Relaxed structures: Ca2RuNiGe2

One point defect at a time was put into Ca2RuNiGe2: Ge-on-Ca antisite; Ge-on-Ru antisite. The perfect cell has 24 atoms. Its lattice was held, and the atoms relaxed.

Ca2RuNiGe2 (P-4m2), relaxed in r2SCAN+rVV10:
{"group": "P-4m2", "cell": {"a": 4.093, "c": 6.914}, "sites": [["Ca", "2g", 0, 0.5, 0.3252], ["Ge", "2g", 0, 0.5, 0.8044], ["Ni", "1a", 0, 0, 0], ["Ru", "1b", 0.5, 0.5, 0]]}

A neutral Ge-on-Ca antisite in Ca2RuNiGe2 (P-4m2), 24-atom cell, relaxed in r2SCAN:
24
Lattice="0 8.216 0 -8.216 0 0 4.108 4.108 6.954" pbc="T T T"
Ni -4.108 0.035 0.002
Ni 0 0.037 0.036
Ni -4.108 4.073 0.002
Ni 0 4.071 0.036
Ru -6.194 6.162 0.016
Ru -2.022 6.162 0.016
Ru -6.221 2.054 0.057
Ru -1.995 2.054 0.057
Ge -6.134 4.132 1.391
Ge -2.082 4.132 1.391
Ge -6.134 8.192 1.391
Ge -2.082 8.192 1.391
Ge 0 2.054 1.814
Ca -4.108 2.054 2.265
Ca -4.108 6.162 2.292
Ca 0 6.162 2.271
Ca -1.991 4.08 4.668
Ca 1.991 4.08 4.668
Ca -1.991 8.244 4.668
Ca 1.991 8.244 4.668
Ge -4.108 6.162 5.558
Ge 0 6.162 5.606
Ge -4.108 10.27 5.607
Ge 0 10.27 5.761

A neutral Ge-on-Ca antisite in Ca2RuNiGe2 (P-4m2), 24-atom cell, relaxed in PBEsol:
24
Lattice="0 8.1308 0 -8.1308 0 0 4.0654 4.0654 6.953" pbc="T T T"
Ni -4.065 0.029 0.005
Ni 0 0.029 0.03
Ni -4.065 4.037 0.005
Ni 0 4.037 0.03
Ru -6.13 6.098 0.01
Ru -2.001 6.098 0.01
Ru -6.153 2.033 0.056
Ru -1.978 2.033 0.056
Ge -6.074 4.089 1.4
Ge -2.057 4.089 1.4
Ge -6.074 8.107 1.4
Ge -2.057 8.107 1.4
Ge 0 2.033 1.849
Ca -4.065 2.033 2.275
Ca -4.065 6.098 2.304
Ca 0 6.098 2.281
Ca -1.974 4.042 4.656
Ca 1.974 4.042 4.656
Ca -1.974 8.154 4.656
Ca 1.974 8.154 4.656
Ge -4.065 6.098 5.554
Ge 0 6.098 5.616
Ge -4.065 10.164 5.59
Ge 0 10.164 5.73

A neutral Ge-on-Ca antisite in Ca2RuNiGe2 (P-4m2), 24-atom cell, relaxed in r2SCAN+rVV10:
24
Lattice="0 8.1857 0 -8.1857 0 0 4.0928 4.0928 6.9142" pbc="T T T"
Ni -4.093 0.034 0.002
Ni 0 0.036 0.035
Ni -4.093 4.059 0.002
Ni 0 4.057 0.035
Ru -6.171 6.139 0.015
Ru -2.014 6.139 0.015
Ru -6.198 2.046 0.058
Ru -1.988 2.046 0.058
Ge -6.111 4.117 1.393
Ge -2.075 4.117 1.393
Ge -6.111 8.161 1.393
Ge -2.075 8.161 1.393
Ge 0 2.046 1.822
Ca -4.093 2.046 2.261
Ca -4.093 6.139 2.287
Ca 0 6.139 2.266
Ca -1.982 4.064 4.631
Ca 1.982 4.064 4.631
Ca -1.982 8.214 4.631
Ca 1.982 8.214 4.631
Ge -4.093 6.139 5.519
Ge 0 6.139 5.566
Ge -4.093 10.232 5.562
Ge 0 10.232 5.715

A neutral Ge-on-Ru antisite in Ca2RuNiGe2 (P-4m2), 24-atom cell, relaxed in r2SCAN:
{"group": "I-4m2", "cell": {"a": 8.216, "c": 13.908}, "sites": [["Ca", "8i", 0, 0.2452, 0.3386], ["Ca", "8i", 0, 0.2485, 0.8381], ["Ge", "2a", 0, 0, 0], ["Ge", "8i", 0, 0.251, 0.5947], ["Ge", "8i", 0, 0.2577, 0.1033], ["Ni", "8g", 0.2488, 0.2488, 0.5], ["Ru", "2b", 0, 0, 0.5], ["Ru", "4f", 0, 0.5, 0.0005]]}

A neutral Ge-on-Ru antisite in Ca2RuNiGe2 (P-4m2), 24-atom cell, relaxed in PBEsol:
{"group": "I-4m2", "cell": {"a": 8.131, "c": 13.906}, "sites": [["Ca", "8i", 0, 0.2446, 0.3374], ["Ca", "8i", 0, 0.2486, 0.8372], ["Ge", "2a", 0, 0, 0], ["Ge", "8i", 0, 0.2512, 0.5955], ["Ge", "8i", 0, 0.258, 0.1041], ["Ni", "8g", 0.2497, 0.2497, 0.5], ["Ru", "2b", 0, 0, 0.5], ["Ru", "4f", 0, 0.5, 0.0008]]}

A neutral Ge-on-Ru antisite in Ca2RuNiGe2 (P-4m2), 24-atom cell, relaxed in r2SCAN+rVV10:
{"group": "I-4m2", "cell": {"a": 8.186, "c": 13.828}, "sites": [["Ca", "8i", 0, 0.2454, 0.3381], ["Ca", "8i", 0, 0.2484, 0.8373], ["Ge", "2a", 0, 0, 0], ["Ge", "8i", 0, 0.2509, 0.5955], ["Ge", "8i", 0, 0.2576, 0.1039], ["Ni", "8g", 0.2489, 0.2489, 0.5], ["Ru", "2b", 0, 0, 0.5], ["Ru", "4f", 0, 0.5, 0.0003]]}
